Crystal record: Ba2Ag4Sn3Pb (P-4m2)

Ba2Ag4Sn3Pb was derived from Ba2Ag4Sn3Bi (P-4m2) by replacing Bi by Pb.

How was it computed?
We optimised the atoms and lattice with plane-wave r2SCAN in VASP, keeping the symmetry. We then ran the hybrid HSE06 (VASP) on the result. For comparison we relaxed it with PBEsol (GPAW) and the machine-learned potential PET-OMAD-S.

Computing times, on virtual CPUs of a shared AMD EPYC server
Method | k-points | One run
r2SCAN (VASP) | 6×6×3 | not given
PBEsol (GPAW) | 6×6×3 | 2.1 min on 6 CPUs
LAK (VASP) | 6×6×3 | not given
HSE06 (VASP) | 6×6×4 | not given
PET-OMAD-S | n/a | under 1 s on 1 CPU
One run is the wall time to compute the 10-atom cell from scratch, at fixed geometry with those k-points, plus any analysis of its bands, orbitals and charges, which differs between methods. HSE06 (VASP) takes its exact exchange from every second k-point along each axis.

HSE06 tends to make a metal's bands too wide and its moments too large, so a GGA is often nearer to measurement. The density of states is a broadened average over interpolated bands, and can be 20% or more from the value at the Fermi level itself.

What does the calculation predict?
Property | Method and value
Formation energy (eV/atom) | r2SCAN gives −0.398, PBEsol gives −0.399, PET-OMAD-S gives −0.385
Volume per atom (Å³) | r2SCAN gives 27.36, PBEsol gives 26.29, PET-OMAD-S gives 26.26
Density of states at E_F (states/eV per atom) | r2SCAN gives 0.47, HSE06 gives 0.37, PBEsol gives 0.49

It has no band gap in r2SCAN. It has none in HSE06 either. GAM in the program VASP disagrees on the formation energy, giving −0.121 eV/atom.

What is known of its stability?
At 0 K, PET-OMAD-S finds almost no stiffness against one strain.

Where are the atoms?
data_Ba2Ag4Sn3Pb
_symmetry_space_group_name_H-M 'P-4m2'
_symmetry_Int_Tables_number 115
_cell_length_a 4.871
_cell_length_b 4.871
_cell_length_c 11.529
_cell_angle_alpha 90
_cell_angle_beta 90
_cell_angle_gamma 90
loop_
_atom_site_label
_atom_site_fract_x
_atom_site_fract_y
_atom_site_fract_z
Ag1 0 0 0
Ag2 0.5 0.5 0
Ag3 0.5 0 0.362
Sn1 0.5 0.5 0.5
Sn2 0.5 0 0.1221
Ba1 0 0.5 0.2411
Pb1 0 0 0.5